Relaxed structures: Sc3Al3WO12

One point defect at a time was put into Sc3Al3WO12: Al vacancy; O interstitial. The perfect cell has 38 atoms. Its lattice was held, and the atoms relaxed.

Sc3Al3WO12 (R3), relaxed in r2SCAN (VASP):
{"group": "R3", "cell": {"a": 9.094, "c": 8.333}, "sites": [["Al", "9b", 0.1278, 0.4503, 0.0222], ["O", "9b", 0.0092, 0.8327, 0.8744], ["O", "9b", 0.0099, 0.8161, 0.3916], ["O", "9b", 0.1152, 0.4229, 0.2642], ["O", "9b", 0.1887, 0.4752, 0.8011], ["Sc", "9b", 0.043, 0.7844, 0.6429], ["W", "3a", 0, 0, 0.011]]}

A neutral Al vacancy in Sc3Al3WO12 (R3), 38-atom cell, spin-polarized, relaxed in r2SCAN (VASP):
37
Lattice="4.5472 -2.6254 5.5551 -4.5472 -2.6254 5.5551 0 -5.2507 -5.5551" pbc="T T T"
O 1.034 -6.753 -2.262
O -1.676 -4.797 -1.782
O 2.207 -5.056 -0.608
O -1.176 -4.099 -0.567
Sc 0.869 -3.255 -0.363
Sc 1.385 -6.968 -0.243
O -0.691 -7.137 -0.04
Sc -2.183 -5.912 -0.007
W -0.099 -0.194 0.068
O -0.828 -1.911 0.512
O -3.122 -7.67 1.116
O 3.344 -7.197 1.248
O 0.746 -3.851 1.624
O 1.125 -6.433 1.855
O -1.621 -5.197 1.866
O 3.618 -4.625 1.866
O -1.196 -8.714 2.215
Al 2.789 -6.055 2.535
Sc -3.469 -4.355 2.481
Sc 2.34 -2.824 2.498
Sc 0.679 -8.336 2.785
W -0.049 -5.058 2.814
Al -2.728 -7.822 2.969
O -3.647 -6.283 3.227
O 1.86 -4.937 3.744
O -0.353 -6.639 3.822
O -0.64 -3.972 4.075
O 3.08 -2.653 4.353
O -3.528 -3.926 4.474
O 0.553 -9.033 4.713
Al 2.065 -5.14 5.536
Al -0.798 -6.843 5.589
Al -0.858 -3.625 5.893
O 1.015 -6.553 5.991
O -1.68 -5.258 5.981
O 0.987 -3.771 6.156
O 1.536 -4.941 8.106

A neutral Al vacancy in Sc3Al3WO12 (R3), 38-atom cell, spin-polarized, relaxed in PBEsol (VASP):
37
Lattice="4.5235 -2.6116 5.5544 -4.5235 -2.6116 5.5544 0 -5.2233 -5.5544" pbc="T T T"
O 1.014 -6.717 -2.253
O -1.652 -4.793 -1.75
O 2.166 -5.018 -0.607
O -1.163 -4.09 -0.546
Sc 0.854 -3.219 -0.365
Sc 1.381 -6.919 -0.241
O -0.669 -7.075 -0.031
Sc -2.182 -5.877 0.008
W -0.085 -0.185 0.045
O -0.787 -1.91 0.502
O -3.07 -7.63 1.103
O 3.359 -7.154 1.253
O 0.735 -3.834 1.618
O 1.14 -6.411 1.867
O -1.625 -5.176 1.882
O 3.593 -4.569 1.876
O -1.187 -8.686 2.233
Sc -3.449 -4.307 2.469
Sc 2.308 -2.805 2.502
Al 2.822 -6.027 2.567
Sc 0.692 -8.305 2.77
W -0.037 -5.042 2.822
Al -2.72 -7.764 2.974
O -3.695 -6.238 3.222
O -0.369 -6.629 3.812
O 1.852 -4.918 3.764
O -0.626 -3.952 4.088
O 3.044 -2.645 4.36
O -3.479 -3.89 4.455
O 0.566 -9.008 4.678
Al -0.811 -6.806 5.589
Al 2.062 -5.133 5.574
Al -0.904 -3.585 5.901
O 1.003 -6.567 5.969
O -1.705 -5.225 5.982
O 0.969 -3.75 6.152
O 1.539 -4.902 7.982

A neutral O interstitial in Sc3Al3WO12 (R3), 38-atom cell, spin-polarized, relaxed in r2SCAN (VASP):
{"group": "R3", "cell": {"a": 9.094, "c": 16.665}, "sites": [["Al", "9b", 0.0022, 0.7904, 0.1751], ["Al", "9b", 0.0322, 0.7969, 0.6854], ["O", "3a", 0, 0, 0.3255], ["O", "9b", 0.0074, 0.1788, 0.9381], ["O", "9b", 0.0231, 0.755, 0.2894], ["O", "9b", 0.0237, 0.788, 0.8051], ["O", "9b", 0.0787, 0.882, 0.5708], ["O", "9b", 0.1495, 0.4806, 0.8599], ["O", "9b", 0.1541, 0.4647, 0.3667], ["O", "9b", 0.1604, 0.6722, 0.7297], ["O", "9b", 0.1774, 0.4766, 0.1067], ["Sc", "9b", 0.1135, 0.4018, 0.4907], ["Sc", "9b", 0.1172, 0.4278, 0.9858], ["W", "3a", 0, 0, 0.5092], ["W", "3a", 0, 0, 0.9998]]}

A neutral O interstitial in Sc3Al3WO12 (R3), 38-atom cell, spin-polarized, relaxed in PBEsol (VASP):
{"group": "R3", "cell": {"a": 9.047, "c": 16.663}, "sites": [["Al", "9b", 0.0033, 0.7895, 0.1748], ["Al", "9b", 0.0344, 0.7962, 0.686], ["O", "3a", 0, 0, 0.3279], ["O", "9b", 0.0098, 0.1808, 0.9376], ["O", "9b", 0.0231, 0.7568, 0.2893], ["O", "9b", 0.0236, 0.7905, 0.806], ["O", "9b", 0.0806, 0.8819, 0.5708], ["O", "9b", 0.1489, 0.4798, 0.8595], ["O", "9b", 0.1537, 0.4628, 0.3667], ["O", "9b", 0.161, 0.676, 0.7289], ["O", "9b", 0.1788, 0.4739, 0.1072], ["Sc", "9b", 0.1121, 0.4014, 0.4905], ["Sc", "9b", 0.1184, 0.4313, 0.9854], ["W", "3a", 0, 0, 0.5095], ["W", "3a", 0, 0, 0.9985]]}
